Relaxed structures: BaPbF6

The amount of O in BaPbF6 was varied, by putting it in place of one F atom in cells of 64, 32 and 16 atoms. In each cell the atoms and the lattice relaxed.

BaPbF6 (R-3m), relaxed in HSE06:
{"group": "R-3m", "cell": {"a": 7.654, "c": 7.65}, "sites": [["Ba", "3a", 0, 0, 0], ["F", "18h", 0.0927, 0.5463, 0.3373], ["Pb", "3b", 0, 0, 0.5]]}

BaPbF6 (R-3m), relaxed in PBE0-1/3:
{"group": "R-3m", "cell": {"a": 7.62, "c": 7.625}, "sites": [["Ba", "3a", 0, 0, 0], ["F", "18h", 0.0927, 0.5464, 0.3367], ["Pb", "3b", 0, 0, 0.5]]}

O substituting for F in BaPbF6 (R-3m), 2.08% O, spin-polarized, relaxed in HSE06:
64
Lattice="7.6488 4.4045 5.1054 -7.6752 4.4313 5.122 0.01 -8.8263 5.1054" pbc="T T T"
F -0.039 -1.588 2.471
F 1.355 0.827 2.471
F -1.392 0.804 2.568
Ba -3.828 2.21 2.572
Pb 0.014 -0.008 3.826
F 0.051 -5.955 5.048
F 5.183 2.933 5.048
F -1.392 -3.613 5.069
F 1.356 -3.488 5.108
Ba -3.821 -2.192 5.109
F -1.394 -0.811 5.135
F -3.841 0.621 5.1
F 3.699 0.57 5.108
F 0.006 1.613 5.135
F -5.219 3.013 5.084
F -2.459 3.016 5.1
F 2.433 3.012 5.069
Ba -7.665 4.425 5.134
Ba -0.012 4.405 5.109
O 1.431 -0.826 5.151
Pb -0.004 -4.386 6.382
Pb -3.849 2.222 6.402
Pb 3.797 2.196 6.382
F -3.818 -3.787 7.629
F 3.846 -3.807 7.635
F -5.219 -1.396 7.629
F -2.459 -1.378 7.648
F 5.22 -1.427 7.635
F -0.036 2.819 7.648
F -1.401 5.218 7.629
F 1.37 5.2 7.629
F -1.375 -5.211 7.682
F 1.392 -5.173 7.677
F -0.032 -2.8 7.699
F 2.442 -1.41 7.694
Ba -0.022 0.013 7.684
F -5.242 1.423 7.693
F -2.48 1.432 7.728
F 2.409 1.428 7.699
F 5.175 1.381 7.677
F -3.853 3.828 7.693
F 3.825 3.796 7.682
Pb -3.843 -2.194 8.937
Pb -0.021 4.426 8.937
Pb 3.845 -2.22 8.956
F -5.223 -3.003 10.234
F 5.248 -3.03 10.236
F 0.016 -1.606 10.211
F -3.876 -0.596 10.248
F -1.364 0.787 10.192
F 1.399 0.789 10.211
Ba -3.775 2.179 10.239
F -1.422 3.655 10.248
F -0.011 6.025 10.234
F -2.46 -2.973 10.251
F 2.478 -3.022 10.274
F 3.856 -0.635 10.274
F 1.344 3.617 10.251
Pb 0.014 -0.008 11.512
Ba -3.853 -2.192 12.765
F -1.387 -0.794 12.803
F 1.386 -0.8 12.829
F -0.006 1.598 12.803
Ba -0.028 4.433 12.765

O substituting for F in BaPbF6 (R-3m), 2.08% O, spin-polarized, relaxed in PBEsol:
64
Lattice="7.5775 4.3688 5.0419 -7.6143 4.3961 5.0736 0.0053 -8.7467 5.0419" pbc="T T T"
Ba 0.016 -0.009 0.021
F -0.031 -1.602 2.392
F 1.372 0.828 2.392
F -1.367 0.789 2.531
Ba -3.785 2.185 2.555
Pb 0.057 -0.033 3.797
F 0.096 -5.872 4.925
F 5.133 2.853 4.925
F -1.425 -3.584 4.957
F 1.306 -3.325 5.027
F 3.532 0.531 5.027
F -3.805 0.595 5.01
F -5.179 2.99 5
F -2.418 2.998 5.01
F 2.392 3.026 4.957
Ba -3.793 -2.166 5.052
F -1.37 -0.825 5.135
O 1.471 -0.849 5.13
F 0.03 1.599 5.135
Ba -0.021 4.368 5.052
Pb -0.024 -4.321 6.303
Pb -3.808 2.199 6.341
Pb 3.73 2.182 6.303
F -3.788 -3.766 7.497
F 3.814 -3.79 7.505
F -5.206 -1.376 7.485
F 5.19 -1.408 7.505
F -2.445 -1.347 7.515
F -0.057 2.791 7.515
F -1.412 5.197 7.485
F 1.367 5.163 7.497
F -1.385 -5.178 7.623
F 1.387 -5.114 7.604
F 2.404 -1.388 7.572
Ba -0.022 0.013 7.585
F 5.123 1.356 7.604
F 3.792 3.788 7.623
F -0.062 -2.755 7.671
F -5.201 1.395 7.662
F -2.435 1.406 7.687
F 2.355 1.432 7.671
F -3.809 3.807 7.662
Pb -3.832 -2.168 8.826
Pb -0.038 4.402 8.826
Pb 3.814 -2.202 8.854
F -5.202 -2.999 10.147
F 0.011 -1.605 10.063
F -1.378 0.795 10.053
F 1.395 0.793 10.063
Ba -3.754 2.167 10.129
F -0.004 6.005 10.147
F 2.444 -2.999 10.2
F 5.225 -3.017 10.157
F -2.442 -2.926 10.172
F -3.913 -0.563 10.162
F 3.819 -0.617 10.2
F 1.313 3.577 10.172
F -1.469 3.671 10.162
Pb 0.008 -0.005 11.391
Ba -3.842 -2.165 12.603
Ba -0.047 4.41 12.603
F -1.397 -0.788 12.709
F 1.382 -0.798 12.734
F -0.016 1.604 12.709

O substituting for F in BaPbF6 (R-3m), 2.08% O, spin-polarized, relaxed in r2SCAN:
64
Lattice="7.6015 4.378 5.0613 -7.6319 4.4063 5.0826 0.0093 -8.7721 5.0613" pbc="T T T"
Ba 0.006 -0.004 0.013
F -0.038 -1.595 2.422
F 1.362 0.831 2.422
F -1.385 0.8 2.529
Ba -3.804 2.196 2.556
Pb 0.027 -0.015 3.797
F 0.074 -5.93 4.982
F -1.408 -3.606 4.993
F 1.33 -3.42 5.039
F -3.818 0.604 5.035
F 3.627 0.558 5.039
F 5.173 2.901 4.982
F -5.195 2.999 5.025
F -2.432 3.004 5.035
F 2.419 3.022 4.993
Ba -3.804 -2.179 5.065
F -1.383 -0.821 5.125
O 1.449 -0.837 5.125
F 0.019 1.608 5.125
Ba -0.015 4.384 5.065
Pb -0.011 -4.356 6.327
Pb 3.767 2.188 6.327
Pb -3.822 2.207 6.354
F -3.794 -3.776 7.538
F 3.827 -3.798 7.55
F -5.209 -1.386 7.537
F 5.202 -1.416 7.55
F -1.404 5.204 7.537
F 1.373 5.174 7.538
F -1.378 -5.19 7.643
F 1.394 -5.135 7.632
F -2.447 -1.358 7.554
F 2.419 -1.396 7.596
Ba -0.024 0.014 7.617
F 5.144 1.36 7.632
F -0.047 2.798 7.554
F 3.806 3.788 7.643
F -0.047 -2.77 7.661
F -5.211 1.405 7.667
F -2.446 1.412 7.687
F 2.375 1.426 7.661
F -3.823 3.811 7.667
Pb -3.827 -2.181 8.86
Pb 3.819 -2.205 8.881
Pb -0.025 4.405 8.86
F 0.012 -1.603 10.1
F -1.373 0.793 10.091
F 1.394 0.791 10.1
F -5.197 -3.005 10.173
F 2.442 -3.001 10.21
F 5.218 -3.013 10.187
F -2.433 -2.948 10.186
F -3.886 -0.58 10.186
F 3.82 -0.614 10.21
Ba -3.759 2.17 10.156
F 1.337 3.581 10.186
F -1.441 3.655 10.186
F 0.004 6.003 10.173
Pb 0.011 -0.006 11.42
Ba -3.836 -2.178 12.657
F -1.392 -0.792 12.728
F -0.01 1.601 12.728
Ba -0.032 4.412 12.657
F 1.385 -0.799 12.752

O substituting for F in BaPbF6 (R-3m), 2.08% O, spin-polarized, relaxed in PBE0-1/3:
64
Lattice="7.6169 4.3859 5.0878 -7.6407 4.4113 5.1016 0.0101 -8.7894 5.0878" pbc="T T T"
F -0.039 -1.579 2.467
F 1.348 0.823 2.467
F -1.386 0.8 2.559
Ba -3.812 2.201 2.562
Pb 0.011 -0.006 3.811
F 0.05 -5.936 5.038
F 5.166 2.925 5.038
F -1.381 -3.6 5.054
F 1.353 -3.486 5.092
Ba -3.804 -2.184 5.09
F -1.39 -0.807 5.109
O 1.422 -0.821 5.128
F -3.825 0.62 5.085
F 3.695 0.571 5.092
F 0.004 1.607 5.109
F -5.196 3 5.069
F -2.449 3.003 5.085
F 2.427 2.996 5.054
Ba -7.63 4.405 5.114
Ba -0.011 4.387 5.09
Pb -0.002 -4.371 6.359
Pb -3.832 2.212 6.378
Pb 3.784 2.187 6.359
F 1.385 -5.152 7.649
F -3.802 -3.771 7.606
F 3.828 -3.789 7.611
F -5.196 -1.391 7.608
F -2.448 -1.374 7.622
F 5.196 -1.421 7.611
F 5.154 1.376 7.649
F -0.034 2.807 7.622
F -1.393 5.195 7.608
F 1.365 5.178 7.606
F -1.368 -5.189 7.651
F -0.031 -2.79 7.664
F 2.431 -1.404 7.672
Ba -0.02 0.011 7.657
F -5.218 1.417 7.661
F -2.469 1.425 7.695
F 2.401 1.421 7.664
F -3.836 3.81 7.661
F 3.809 3.779 7.651
Pb -3.824 -2.187 8.905
Pb 3.828 -2.21 8.925
Pb -0.018 4.405 8.905
F -5.195 -2.991 10.195
F -2.445 -2.962 10.207
F 2.468 -3.009 10.234
F 5.224 -3.016 10.195
F 0.018 -1.599 10.178
F -3.854 -0.596 10.208
F 3.84 -0.632 10.234
F -1.355 0.782 10.156
F 1.394 0.784 10.178
Ba -3.758 2.17 10.201
F -1.41 3.636 10.208
F 1.343 3.599 10.207
F -0.007 5.995 10.195
Pb 0.015 -0.009 11.47
Ba -3.833 -2.184 12.719
Ba -0.025 4.411 12.719
F -1.379 -0.79 12.751
F 1.379 -0.796 12.78
F -0.005 1.59 12.751

O substituting for F in BaPbF6 (R-3m), 4.17% O, spin-polarized, relaxed in HSE06:
32
Lattice="-7.675 0.0315 0.0141 -3.8102 -6.5995 0 3.8098 2.2001 10.2354" pbc="T T T"
F -9.031 -5.179 0.039
F -6.268 -5.181 0.045
F -7.65 -2.789 0.039
Ba 0.003 -0.002 0.02
Pb -3.843 -2.181 1.287
F -10.134 -5.74 2.491
Ba -7.677 -4.367 2.544
F -7.716 -1.552 2.491
F -5.213 -5.79 2.584
F -5.248 -2.972 2.57
F -2.482 -2.967 2.624
F -3.86 -0.569 2.57
Pb 0.009 -0.005 3.831
F -3.816 -4.987 5.146
F -1.358 -3.616 5.077
F -6.3 -3.527 5.116
Ba -3.752 -2.233 5.122
F -1.4 -0.801 5.146
F -3.906 0.62 5.116
O -6.243 -0.795 5.161
Pb -7.663 -4.375 6.415
F -3.824 -3.783 7.662
F -0.001 -2.807 7.701
F -5.225 -1.383 7.688
F -2.446 -1.397 7.662
Ba -0.021 0.012 7.705
F -2.467 1.424 7.706
F 2.431 1.404 7.701
Pb -3.836 -2.185 8.968
F -0.007 -1.586 10.226
F -1.395 0.806 10.188
F 1.37 0.799 10.226

O substituting for F in BaPbF6 (R-3m), 4.17% O, spin-polarized, relaxed in PBEsol:
32
Lattice="-7.6073 0.0369 0.0322 -3.7716 -6.5327 0 3.7502 2.1899 10.1152" pbc="T T T"
Ba -0.003 0.002 0.03
F -8.965 -5.127 0.084
F -6.2 -5.131 0.108
F -7.585 -2.738 0.084
Pb -3.813 -2.154 1.278
F -10.02 -5.668 2.431
F -7.644 -1.554 2.431
F -5.165 -5.728 2.531
Ba -7.613 -4.315 2.514
F -5.208 -2.95 2.6
F -2.437 -2.948 2.623
F -3.821 -0.547 2.6
Pb 0.03 -0.017 3.792
F -1.377 -3.56 4.973
F -6.264 -3.424 5.041
F -3.938 0.604 5.041
F -3.789 -4.923 5.137
Ba -3.734 -2.199 5.064
F -1.403 -0.789 5.137
O -6.156 -0.801 5.155
Pb -7.623 -4.309 6.362
F -3.802 -3.75 7.539
F -2.425 -1.365 7.539
F -5.208 -1.348 7.56
Ba -0.036 0.021 7.604
F -2.447 1.413 7.648
F -0.019 -2.753 7.666
F 2.375 1.393 7.666
Pb -3.82 -2.149 8.87
F -1.433 0.827 10.045
F -0.039 -1.569 10.066
F 1.339 0.818 10.066

O substituting for F in BaPbF6 (R-3m), 4.17% O, spin-polarized, relaxed in r2SCAN:
32
Lattice="-7.6293 0.0309 0.0207 -3.7878 -6.5607 0 3.7782 2.1925 10.1473" pbc="T T T"
Ba -0.001 0 0.014
F -8.991 -5.153 0.062
F -6.223 -5.155 0.079
F -7.609 -2.759 0.062
Pb -3.822 -2.167 1.281
F -10.064 -5.699 2.447
F -7.672 -1.557 2.447
F -5.194 -5.749 2.541
Ba -7.633 -4.34 2.529
F -5.218 -2.961 2.59
F -2.447 -2.961 2.616
F -3.833 -0.561 2.59
Pb 0.012 -0.007 3.796
F -1.363 -3.587 5.002
F -3.797 -4.952 5.135
F -6.263 -3.483 5.057
Ba -3.74 -2.215 5.081
O -6.186 -0.803 5.137
F -1.398 -0.796 5.135
F -3.903 0.605 5.057
Pb -7.626 -4.345 6.368
F -3.807 -3.768 7.573
F -5.209 -1.367 7.593
F -2.428 -1.38 7.573
Ba -0.027 0.016 7.636
F -0.009 -2.775 7.664
F -2.45 1.415 7.671
F 2.399 1.396 7.664
Pb -3.821 -2.168 8.894
F -0.023 -1.578 10.11
F -1.415 0.817 10.091
F 1.355 0.809 10.11

O substituting for F in BaPbF6 (R-3m), 4.17% O, spin-polarized, relaxed in PBE0-1/3:
32
Lattice="-7.6417 0.0299 0.0125 -3.7949 -6.573 0 3.7957 2.1906 10.1981" pbc="T T T"
F -8.991 -5.16 0.034
F -6.24 -5.161 0.038
F -7.617 -2.78 0.034
Ba -7.638 0.028 0.03
Pb -3.827 -2.172 1.283
F -10.094 -5.719 2.484
Ba -7.646 -4.35 2.535
F -7.685 -1.545 2.484
F -5.193 -5.766 2.578
F -5.226 -2.96 2.556
F -2.472 -2.955 2.611
F -3.845 -0.568 2.556
Pb 0.007 -0.004 3.816
F -3.799 -4.968 5.122
F -1.35 -3.603 5.063
F -6.271 -3.518 5.1
Ba -3.738 -2.224 5.104
O -6.216 -0.793 5.134
F -1.392 -0.799 5.122
F -3.884 0.617 5.1
Pb -7.627 -4.36 6.39
F -3.806 -3.768 7.637
F -2.435 -1.393 7.637
F 0 -2.798 7.669
F -5.2 -1.38 7.664
Ba -0.017 0.01 7.678
F -2.454 1.417 7.674
F 2.423 1.399 7.669
Pb -3.817 -2.178 8.935
F -0.005 -1.579 10.193
F -1.386 0.8 10.154
F 1.365 0.794 10.193

O substituting for F in BaPbF6 (R-3m), 8.33% O, spin-polarized, relaxed in HSE06:
16
Lattice="-3.8403 2.2172 -5.1182 -0.0584 4.4164 5.1544 3.8539 2.1577 -5.1544" pbc="T T T"
Pb 0.022 4.37 -6.414
O 1.458 3.541 -5.114
F -1.373 3.568 -5.083
F 0.019 5.979 -5.083
F -0.035 1.619 -2.593
F -2.503 3.046 -2.628
Ba -0.046 4.41 -2.567
F 2.376 5.795 -2.593
F -0.094 7.218 -2.628
F 2.419 2.986 -2.476
F -2.539 5.849 -2.475
F -1.385 5.182 -0.073
F -0.061 2.788 0.017
F 1.35 5.233 0.017
Ba -3.797 6.575 0.048
Pb -0.047 4.41 1.297

O substituting for F in BaPbF6 (R-3m), 8.33% O, spin-polarized, relaxed in PBEsol:
16
Lattice="-3.7808 2.1828 -5.0382 -0.0883 4.3814 5.1116 3.8386 2.1143 -5.1116" pbc="T T T"
Pb 0.082 4.283 -6.335
F -1.346 3.514 -4.98
O 1.505 3.462 -5.006
F 0.034 5.905 -4.98
F -2.437 3.011 -2.63
Ba -0.038 4.352 -2.553
F -0.076 7.101 -2.63
F -0.015 1.601 -2.489
F 2.412 2.938 -2.498
F 2.357 5.708 -2.489
F -2.477 5.761 -2.415
F -1.415 5.147 -0.083
F -0.133 2.744 -0.006
F 1.308 5.239 -0.006
Ba -3.78 6.513 0.082
Pb -0.078 4.376 1.305

O substituting for F in BaPbF6 (R-3m), 8.33% O, spin-polarized, relaxed in r2SCAN:
16
Lattice="-3.8087 2.1989 -5.0633 -0.0676 4.3952 5.113 3.8401 2.1391 -5.113" pbc="T T T"
Pb 0.041 4.332 -6.359
F -1.369 3.545 -5.018
O 1.473 3.506 -5.038
F 0.018 5.947 -5.018
F -2.46 3.027 -2.624
F -0.079 7.151 -2.624
F -0.017 1.604 -2.513
F 2.415 2.962 -2.51
Ba -0.041 4.38 -2.537
F 2.375 5.747 -2.513
F -2.489 5.793 -2.44
F -1.404 5.167 -0.068
F -0.093 2.768 -0.008
F 1.328 5.231 -0.008
Ba -3.791 6.545 0.055
Pb -0.054 4.388 1.299

O substituting for F in BaPbF6 (R-3m), 8.33% O, spin-polarized, relaxed in PBE0-1/3:
16
Lattice="-3.8262 2.2091 -5.102 -0.0526 4.3976 5.1328 3.8347 2.1532 -5.1328" pbc="T T T"
Pb 0.017 4.357 -6.392
O 1.445 3.533 -5.097
F -1.371 3.558 -5.073
F 0.015 5.959 -5.073
F -0.034 1.611 -2.585
F -2.492 3.033 -2.615
Ba -0.045 4.393 -2.555
F 2.37 5.775 -2.585
F -0.091 7.192 -2.615
F 2.411 2.975 -2.469
F -2.525 5.825 -2.475
F -1.377 5.162 -0.066
F -0.056 2.78 0.017
F 1.346 5.209 0.017
Ba -3.781 6.55 0.042
Pb -0.042 4.392 1.292
